Relaxed structures: PbSbO2I

In PbSbO2I, a fraction x of the I atoms was replaced by Br. Every composition used one cell of 10 atoms with 2 of these sites, and the atoms and the lattice relaxed.

PbSbO2I (P21/m), relaxed in HSE06 (our DFT code):
{"group": "P2_1/m", "cell": {"a": 7.405, "b": 4.186, "c": 8.292, "beta": 103.52}, "sites": [["I", "2e", 0.213, 0.75, 0.9069], ["O", "2e", 0.1605, 0.25, 0.5121], ["O", "2e", 0.4426, 0.75, 0.5552], ["Pb", "2e", 0.0585, 0.75, 0.3263], ["Sb", "2e", 0.4253, 0.25, 0.6335]]}

PbSbO2I (P21/m), relaxed in AM05 (VASP):
{"group": "P2_1/m", "cell": {"a": 7.447, "b": 4.164, "c": 7.947, "beta": 103.31}, "sites": [["I", "2e", 0.217, 0.75, 0.9146], ["O", "2e", 0.1564, 0.25, 0.504], ["O", "2e", 0.4326, 0.75, 0.551], ["Pb", "2e", 0.0674, 0.75, 0.3258], ["Sb", "2e", 0.4198, 0.25, 0.6403]]}

PbSbO2I (P21/m), relaxed in r2SCAN+rVV10 (our DFT code):
{"group": "P2_1/m", "cell": {"a": 7.329, "b": 4.158, "c": 8.051, "beta": 103.46}, "sites": [["I", "2e", 0.2176, 0.75, 0.9133], ["O", "2e", 0.1585, 0.25, 0.51], ["O", "2e", 0.4385, 0.75, 0.5551], ["Pb", "2e", 0.0692, 0.75, 0.326], ["Sb", "2e", 0.4252, 0.25, 0.6406]]}

PbSbO2I (P21/m), relaxed in mBEEF (VASP):
{"group": "P2_1/m", "cell": {"a": 7.42, "b": 4.215, "c": 8.743, "beta": 104.63}, "sites": [["I", "2e", 0.2084, 0.75, 0.8964], ["O", "2e", 0.1638, 0.25, 0.5155], ["O", "2e", 0.4502, 0.75, 0.557], ["Pb", "2e", 0.049, 0.75, 0.33], ["Sb", "2e", 0.4314, 0.25, 0.6273]]}

PbSbO2I (P21/m), relaxed in LDA (CP2K):
{"group": "P2_1/m", "cell": {"a": 7.399, "b": 4.118, "c": 7.711, "beta": 103.83}, "sites": [["I", "2e", 0.2232, 0.75, 0.9209], ["O", "2e", 0.1511, 0.25, 0.5033], ["O", "2e", 0.4256, 0.75, 0.5471], ["Pb", "2e", 0.0703, 0.75, 0.3266], ["Sb", "2e", 0.4194, 0.25, 0.648]]}

Pb2Sb2O4IBr (Pm), relaxed in PBEsol (our DFT code):
{"group": "Pm", "cell": {"a": 7.422, "b": 4.139, "c": 7.663, "beta": 103.0}, "sites": [["Br", "1b", 0.2016, 0.5, 0.9002], ["I", "1a", 0.7794, 0, 0.0799], ["O", "1a", 0.1589, 0, 0.5013], ["O", "1a", 0.5731, 0, 0.4572], ["O", "1b", 0.436, 0.5, 0.5608], ["O", "1b", 0.8454, 0.5, 0.4922], ["Pb", "1a", 0.9337, 0, 0.6798], ["Pb", "1b", 0.0735, 0.5, 0.3178], ["Sb", "1a", 0.4181, 0, 0.6518], ["Sb", "1b", 0.5803, 0.5, 0.359]]}

Pb2Sb2O4IBr (Pm), relaxed in r2SCAN (our DFT code):
{"group": "Pm", "cell": {"a": 7.381, "b": 4.159, "c": 8.028, "beta": 103.06}, "sites": [["Br", "1b", 0.1965, 0.5, 0.8884], ["I", "1a", 0.7882, 0, 0.0867], ["O", "1a", 0.1608, 0, 0.5108], ["O", "1a", 0.5646, 0, 0.4515], ["O", "1b", 0.4416, 0.5, 0.5606], ["O", "1b", 0.8421, 0.5, 0.4885], ["Pb", "1a", 0.9374, 0, 0.6793], ["Pb", "1b", 0.0688, 0.5, 0.3258], ["Sb", "1a", 0.4235, 0, 0.6442], ["Sb", "1b", 0.5764, 0.5, 0.3641]]}

Pb2Sb2O4IBr (Pm), relaxed in AM05 (VASP):
{"group": "Pm", "cell": {"a": 7.434, "b": 4.14, "c": 7.805, "beta": 102.84}, "sites": [["Br", "1b", 0.1975, 0.5, 0.8923], ["I", "1a", 0.7844, 0, 0.0837], ["O", "1a", 0.1585, 0, 0.5031], ["O", "1a", 0.5719, 0, 0.4563], ["O", "1b", 0.436, 0.5, 0.5588], ["O", "1b", 0.8454, 0.5, 0.4937], ["Pb", "1a", 0.9351, 0, 0.6792], ["Pb", "1b", 0.0715, 0.5, 0.3233], ["Sb", "1a", 0.4184, 0, 0.6481], ["Sb", "1b", 0.5813, 0.5, 0.3616]]}

Pb2Sb2O4IBr (Pm), relaxed in r2SCAN+rVV10 (our DFT code):
{"group": "Pm", "cell": {"a": 7.331, "b": 4.132, "c": 7.842, "beta": 103.06}, "sites": [["Br", "1b", 0.2001, 0.5, 0.8959], ["I", "1a", 0.7834, 0, 0.0835], ["O", "1a", 0.1603, 0, 0.5084], ["O", "1a", 0.567, 0, 0.4524], ["O", "1b", 0.4405, 0.5, 0.5623], ["O", "1b", 0.843, 0.5, 0.4879], ["Pb", "1a", 0.933, 0, 0.6786], ["Pb", "1b", 0.0738, 0.5, 0.3216], ["Sb", "1a", 0.423, 0, 0.6494], ["Sb", "1b", 0.5757, 0.5, 0.3599]]}

Pb2Sb2O4IBr (Pm), relaxed in mBEEF (VASP):
{"group": "Pm", "cell": {"a": 7.449, "b": 4.185, "c": 8.345, "beta": 103.87}, "sites": [["Br", "1b", 0.1943, 0.5, 0.8835], ["I", "1a", 0.7953, 0, 0.0898], ["O", "1a", 0.1636, 0, 0.5153], ["O", "1a", 0.5564, 0, 0.4477], ["O", "1b", 0.4476, 0.5, 0.5605], ["O", "1b", 0.8374, 0.5, 0.4876], ["Pb", "1a", 0.9508, 0, 0.6816], ["Pb", "1b", 0.0543, 0.5, 0.3277], ["Sb", "1a", 0.4274, 0, 0.6359], ["Sb", "1b", 0.5729, 0.5, 0.3704]]}

Pb2Sb2O4IBr (Pm), relaxed in LDA (CP2K) (doubtful: it relaxed to a cell whose proportions differ from the given one's by over 8%):
{"group": "Pm", "cell": {"a": 7.401, "b": 4.093, "c": 7.504, "beta": 103.64}, "sites": [["Br", "1b", 0.2089, 0.5, 0.9059], ["I", "1a", 0.7758, 0, 0.0765], ["O", "1a", 0.1532, 0, 0.4999], ["O", "1a", 0.5792, 0, 0.4622], ["O", "1b", 0.4282, 0.5, 0.5557], ["O", "1b", 0.8502, 0.5, 0.4931], ["Pb", "1a", 0.9331, 0, 0.6765], ["Pb", "1b", 0.0745, 0.5, 0.3194], ["Sb", "1a", 0.4169, 0, 0.6578], ["Sb", "1b", 0.5801, 0.5, 0.353]]}

PbSbO2Br (P21/m), relaxed in HSE06 (our DFT code):
{"group": "P2_1/m", "cell": {"a": 7.424, "b": 4.135, "c": 7.748, "beta": 102.68}, "sites": [["Br", "2e", 0.1948, 0.75, 0.8989], ["O", "2e", 0.1605, 0.25, 0.5116], ["O", "2e", 0.4378, 0.75, 0.5549], ["Pb", "2e", 0.0623, 0.75, 0.3155], ["Sb", "2e", 0.4214, 0.25, 0.6431]]}

PbSbO2Br (P21/m), relaxed in PBEsol (our DFT code):
{"group": "P2_1/m", "cell": {"a": 7.4, "b": 4.116, "c": 7.43, "beta": 103.12}, "sites": [["Br", "2e", 0.0927, 0.75, 0.7941], ["O", "2e", 0.4484, 0.75, 0.57], ["O", "2e", 0.4952, 0.25, 0.8429], ["Pb", "2e", 0.3129, 0.25, 0.0697], ["Sb", "2e", 0.3477, 0.25, 0.5812]]}

PbSbO2Br (P21/m), relaxed in r2SCAN (our DFT code):
{"group": "P2_1/m", "cell": {"a": 7.4, "b": 4.132, "c": 7.677, "beta": 102.74}, "sites": [["Br", "2e", 0.1965, 0.75, 0.9004], ["O", "2e", 0.1597, 0.25, 0.5111], ["O", "2e", 0.436, 0.75, 0.5547], ["Pb", "2e", 0.0677, 0.75, 0.3161], ["Sb", "2e", 0.4218, 0.25, 0.6468]]}

PbSbO2Br (P21/m), relaxed in AM05 (VASP):
{"group": "P2_1/m", "cell": {"a": 7.452, "b": 4.115, "c": 7.502, "beta": 102.88}, "sites": [["Br", "2e", 0.2012, 0.75, 0.9038], ["O", "2e", 0.1569, 0.25, 0.5044], ["O", "2e", 0.43, 0.75, 0.5507], ["Pb", "2e", 0.068, 0.75, 0.3149], ["Sb", "2e", 0.4179, 0.25, 0.6493]]}

PbSbO2Br (P21/m), relaxed in r2SCAN+rVV10 (our DFT code):
{"group": "P2_1/m", "cell": {"a": 7.344, "b": 4.105, "c": 7.542, "beta": 102.91}, "sites": [["Br", "2e", 0.201, 0.75, 0.9034], ["O", "2e", 0.1592, 0.25, 0.5109], ["O", "2e", 0.4351, 0.75, 0.5553], ["Pb", "2e", 0.0716, 0.75, 0.3153], ["Sb", "2e", 0.4229, 0.25, 0.6512]]}

PbSbO2Br (P21/m), relaxed in LDA (CP2K):
{"group": "P2_1/m", "cell": {"a": 7.224, "b": 4.064, "c": 7.429, "beta": 104.11}, "sites": [["Br", "2e", 0.0864, 0.75, 0.785], ["O", "2e", 0.455, 0.75, 0.578], ["O", "2e", 0.4967, 0.25, 0.8483], ["Pb", "2e", 0.3148, 0.25, 0.0694], ["Sb", "2e", 0.3409, 0.25, 0.5815]]}
